Relaxed structures: NbW3S8

In NbW3S8, every S atom was replaced by Se or Te. Each began in the structure of NbW3S8, and the atoms and the lattice relaxed within its symmetry.

NbW3Te8 (P-6m2), relaxed in rev-vdW-DF2 (Quantum ESPRESSO):
{"group": "P-6m2", "cell": {"a": 3.58, "c": 28.082}, "sites": [["Nb", "1e", "2/3", "1/3", 0], ["Te", "2h", "1/3", "2/3", 0.067], ["Te", "2h", "1/3", "2/3", 0.4355], ["Te", "2i", "2/3", "1/3", 0.1854], ["Te", "2i", "2/3", "1/3", 0.3144], ["W", "1f", "2/3", "1/3", 0.5], ["W", "2h", "1/3", "2/3", 0.2499]]}
